Relaxed structures: Zr6CN5

In Zr6CN5, every N atom was replaced by B, P or As. Each began in the structure of Zr6CN5, and the atoms and the lattice relaxed within its symmetry.

Zr6CB5 (C2/m), held on the lattice of Zr6CN5, relaxed in PBEsol (VASP):
{"group": "C2/m", "cell": {"a": 5.604, "b": 9.7, "c": 5.604, "beta": 109.42}, "sites": [["B", "2b", 0, 0.5, 0], ["B", "4g", 0, 0.1678, 0], ["B", "4h", 0, 0.3333, 0.5], ["C", "2c", 0, 0, 0.5], ["Zr", "4i", 0.2433, 0, 0.2575], ["Zr", "8j", 0.2441, 0.1627, 0.7454]]}
